Relaxed structures: TaNbVN3

The amount of O in TaNbVN3 was varied, by putting it in place of one N atom (next to 3 Nb and 3 V) in cells of 24 and 12 atoms. In each cell the atoms and the lattice relaxed.

O substituting for N (next to 3 Nb and 3 V) in TaNbVN3 (P3m1), 8.33% O, relaxed in PBE (VASP):
{"group": "P3m1", "cell": {"a": 5.805, "c": 8.444}, "sites": [["N", "1a", 0, 0, 0.3339], ["N", "1a", 0, 0, 0.6788], ["N", "3d", 0.0007, 0.5003, 0.9889], ["N", "3d", 0.0008, 0.5004, 0.3337], ["N", "3d", 0.001, 0.5005, 0.677], ["Nb", "1c", "2/3", "1/3", 0.1599], ["Nb", "3d", 0.1678, 0.3357, 0.1619], ["O", "1a", 0, 0, 0.9904], ["Ta", "1c", "2/3", "1/3", 0.5059], ["Ta", "3d", 0.1665, 0.333, 0.5061], ["V", "1c", "2/3", "1/3", 0.8335], ["V", "3d", 0.1695, 0.339, 0.8316]]}

O substituting for N (next to 3 Nb and 3 V) in TaNbVN3 (P3m1), 16.7% O, spin-polarized, relaxed in PBE (VASP):
12
Lattice="1.4519 -2.5148 0 -2.9038 0 0 0 0 -17.0138" pbc="T T T"
N 0 -1.677 -16.907
V 0 0 -15.608
N 0 -1.677 -14.28
Ta 0 0 -12.851
N 0 -1.677 -11.377
Nb 0 0 -9.947
O 0 -1.677 -8.494
V 0 0 -6.98
N 0 -1.677 -5.732
Ta 0 0 -4.258
N 0 -1.677 -2.813
Nb 0 0 -1.343
